Relaxed structures: CdFeBr4

In a sheet of CdFeBr4, a fraction x of the Fe atoms was replaced by Co. Every composition used one cell of 12 atoms with 2 of these sites, and the atoms and the in-plane lattice relaxed.

A sheet of CdFeBr4, spin-polarized, relaxed in PBE (VASP):
12
Lattice="0 -7.7629 0 6.8859 3.8815 0 0 0 16.1322" pbc="T T F"
Br 2.153 -3.881 6.526
Br 2.153 0 6.526
Br 5.837 -1.941 6.575
Br 5.837 1.941 6.575
Fe 0 -3.881 8.066
Cd 3.443 -1.941 8.066
Fe 0 0 8.066
Cd 3.443 1.941 8.066
Br 1.049 -5.822 9.557
Br 4.732 -3.881 9.606
Br 1.049 -1.941 9.557
Br 4.732 0 9.606

A sheet of Cd2FeCoBr8, spin-polarized, relaxed in PBE (VASP):
12
Lattice="0 -7.7481 0 6.8529 3.8741 0 0 0 16.1307" pbc="T T F"
Br 2.119 -3.874 6.503
Br 5.818 -1.933 6.592
Br 2.129 0 6.554
Br 5.818 1.933 6.592
Fe 0 -3.874 8.065
Cd 3.426 -1.937 8.065
Co 0 0 8.065
Cd 3.426 1.937 8.065
Br 1.034 -5.807 9.539
Br 1.034 -1.941 9.539
Br 4.724 -3.874 9.576
Br 4.734 0 9.628

A sheet of CdCoBr4, spin-polarized, relaxed in PBE (VASP) (doubtful):
12
Lattice="0 -7.762 0 6.7909 3.881 0 0 0 16.1207" pbc="T T F"
Br 2.08 -3.881 6.525
Br 2.08 0 6.525
Br 5.773 -1.94 6.601
Br 5.773 1.941 6.601
Co 0 -3.881 8.06
Cd 3.395 -1.94 8.06
Co 0 0 8.06
Cd 3.395 1.94 8.06
Br 1.017 -5.821 9.52
Br 1.017 -1.94 9.52
Br 4.711 -3.881 9.595
Br 4.711 0 9.595
